Monoclinic Ca2RuIrO6 from first principles

This crystal was derived from CaIrO3 (Cmc21) by replacing 50% of the Ir by Ru in an ordered pattern.

Method
We optimised the atoms and lattice with plane-wave r2SCAN in VASP, keeping the symmetry. We then ran r2SCAN+SOC (VASP) on the result. For comparison we relaxed it with PBEsol (GPAW).

Computing times, on virtual CPUs of a shared AMD EPYC server
Method | k-points | One run
r2SCAN (VASP) | 10×10×4 | not given
PBEsol (GPAW) | 10×10×4 | 16 min on 8 CPUs
r2SCAN+SOC (VASP) | 10×10×4 | not given
MS2 (VASP) | 10×10×4 | not given
rMS-RPBEl (VASP) | 10×10×4 | not given
HSE06 (VASP) | 6×6×2 | not given
M06-SX (VASP) | 6×6×2 | not given
One run is the wall time to compute the 10-atom cell from scratch, at fixed geometry with those k-points, plus any analysis of its bands, orbitals and charges, which differs between methods.

r2SCAN tends to overstate a metal's moments. r2SCAN often misses the gap of magnetic compounds like this one. Optical values are for the mean permittivity over polarisations, from direct transitions, broadened by 0.1 eV or more, and lack excitons, local fields and phonons. They have a k-mesh of their own (14×14×6), which can leave them a few per cent off. Free electrons have Gaussian fillings of 0.2 eV here, and an assumed damping of 0.1 eV. In tests on transparent crystals, the index at 589 nm was typically 11% too high in PBEsol and 6% too high in r2SCAN. In tests on known metals, the reflectance of orange or red light was typically 5 points off, but up to 30 in coloured ones such as copper and gold. Where d or f shells are partly filled, semilocal DFT can put their empty levels several eV too low, or make an insulator a metal, and the spectrum is then far off. The spins were started parallel, and another order may lie lower. A review of the runs doubts the spin moment per atom, reflectance at 589 nm and formation energy from r2SCAN (VASP), as the run may have ended in a false, metastable or unconverged electronic or spin state.

Structure
The crystal is monoclinic (C2/m). Its primitive cell in fractional coordinates:
a, b, c = 5.153, 5.153, 7.308 Å; α, β, γ = 89.95°, 90.05°, 144.29°
O 0.0752 0.9248 0.0065
O 0.9248 0.0752 0.5125
O 0.3724 0.6276 0.8112
O 0.6256 0.3744 0.3096
O 0.3744 0.6256 0.2095
O 0.6276 0.3724 0.7078
Ca 0.7508 0.2492 0.0072
Ca 0.2492 0.7508 0.5118
Ru 0 0 0.7595
Ir 0 0 0.2595

Stability
At 0 K, the machine-learned potential MACE-MPA-0 finds no imaginary vibration in a supercell of 80 atoms. Its r2SCAN energy of mixing from CaIrO3 and CaRuO3 in the Cmcm structure is −16 meV/atom.

Properties
Property | Method and value
Formation energy (eV/atom) | r2SCAN gives −1.994
Spin moment per atom (μB) | r2SCAN gives 0.19, PBEsol gives 0.04, r2SCAN+SOC gives 0.22
Volume per atom (Å³) | r2SCAN gives 11.33
Reflectance at 589 nm (%) | r2SCAN gives 17.8

It has no band gap in r2SCAN, and the states at the Fermi level are mainly Ir d, O p and Ru d. PBEsol+DMFT in the program w2dynamics has no result, as it moved more charge than its fixed density allows.